Relaxed structures: GeSiO4

Films of GeSiO4 with (010) faces were cut to different thicknesses. Each has the bulk's composition, and bare surfaces. Indices refer to the conventional cell of the ordered crystal (Cmmm). On the tetragonal axes of the simpler crystal in which Si and Ge aren't told apart, (010) is of the type {110}. The in-plane lattice was held at the bulk's, and all atoms relaxed.

The (010) surface of GeSiO4 (Cmmm), 6.1 Å film, relaxed in r2SCAN (VASP):
12
Lattice="6.0473 0 0 0 2.7757 0 0 0 18.3437" pbc="T T F"
O 3.024 1.388 6.382
Si 3.024 0 7.327
O 1.179 0 7.499
O 4.868 0 7.499
Ge 0 1.388 7.884
O 3.024 1.388 8.678
O 0 1.388 9.665
Ge 3.024 1.388 10.46
O 1.845 0 10.845
O 4.203 0 10.845
Si 0 0 11.016
O 0 1.388 11.962

The (010) surface of GeSiO4 (Cmmm), 9.2 Å film, relaxed in r2SCAN (VASP):
18
Lattice="6.0473 0 0 0 2.7757 0 0 0 21.4083" pbc="T T F"
O 3.024 1.388 6.5
O 1.171 0 7.492
Si 3.024 0 7.474
O 4.877 0 7.492
Ge 0 1.388 7.764
O 3.024 1.388 8.792
O 0 1.388 9.572
Si 0 0 10.704
O 1.758 0 10.704
O 4.289 0 10.704
Ge 3.024 1.388 10.704
O 0 1.388 11.836
O 3.024 1.388 12.616
Ge 0 1.388 13.644
O 1.171 0 13.916
Si 3.024 0 13.934
O 4.877 0 13.916
O 3.024 1.388 14.908

The (010) surface of GeSiO4 (Cmmm), 12.3 Å film, relaxed in r2SCAN (VASP):
24
Lattice="6.0473 0 0 0 2.7757 0 0 0 24.4729" pbc="T T F"
O 3.024 1.388 6.445
Si 3.024 0 7.41
O 1.172 0 7.499
O 4.875 0 7.499
Ge 0 1.388 7.814
O 3.024 1.388 8.733
O 0 1.388 9.616
Ge 3.024 1.388 10.587
O 1.783 0 10.702
O 4.264 0 10.702
Si 0 0 10.805
O 0 1.388 11.894
O 3.024 1.388 12.579
Si 3.024 0 13.667
O 1.241 0 13.771
O 4.807 0 13.771
Ge 0 1.388 13.886
O 3.024 1.388 14.857
O 0 1.388 15.74
Ge 3.024 1.388 16.659
O 1.851 0 16.974
O 4.196 0 16.974
Si 0 0 17.063
O 0 1.388 18.028
